HfMoZrCN2 (Cmcm)

HfMoZrCN2 was built from Hf2ZrCN2 (I4/mmm; itself made from HfN by substitution) by replacing 50% of the Hf by Mo in an ordered pattern.

How was it computed?
Our DFT code relaxed the cell in r2SCAN, with our DFT code's soft PAW datasets, plane waves to 500 eV, Gaussian smearing of 0.1 eV. A copy was also relaxed with the hybrid HSE06 (our DFT code), PBEsol (our DFT code) and the machine-learned potential PET-OMat-S.

Computing times, on virtual CPUs of a shared AMD EPYC server
Method | k-points | One run
r2SCAN (our DFT code) | 7×7×7 | 91 s on 1 CPU
PBEsol (our DFT code) | 7×7×7 | 44 s on 1 CPU
HLE17 (VASP) | 7×7×7 | not given
r2SCAN+SOC (our DFT code) | 7×7×7 | 2.1 min on 2 CPUs
HSE06 (our DFT code) | 7×7×7 | 75 s on 8 CPUs
PET-OMat-S | n/a | under 1 s on 1 CPU
One run is the wall time to compute the 12-atom cell from scratch, at fixed geometry with those k-points, plus any analysis of its bands, orbitals and charges, which differs between methods.

The formation energy's elemental references include diamond-cubic C. HSE06 tends to make a metal's bands too wide and its moments too large, so a GGA is often nearer to measurement. The density of states is a broadened average over interpolated bands, and can be 20% or more from the value at the Fermi level itself.

What does the calculation predict?
Property | r2SCAN | HSE06 | PBEsol | PET-OMat-S
Formation energy (eV/atom) | −1.106 | −0.993 | −1.080 | −1.041
Volume per atom (Å³) | 11.54 | 11.39 | 11.29 | 11.56
Bulk modulus (GPa) | n/a | n/a | 282 | 254
Density of states within 0.4 eV of E_F (states/eV per atom) | 0.53 | 0.43 | 0.53 | n/a

It has no band gap in r2SCAN, and the states at the Fermi level are mainly Mo d. It has none in HSE06 either.

What is known of its stability?
At 0 K, r2SCAN finds no imaginary vibration at the zone centre.

Where are the atoms?
The crystal is orthorhombic, Cmcm (No. 63), with a = 4.529 Å, b = 13.572 Å, c = 4.507 Å. Its sites are C 4c (0, 0.2461, 1/4); N 4c (0, 0.5789, 1/4), 4c (0, 0.0796, 3/4); Zr 4c (0, 0.2497, 3/4); Mo 4c (0, 0.4060, 1/4); Hf 4c (0, 0.0842, 1/4).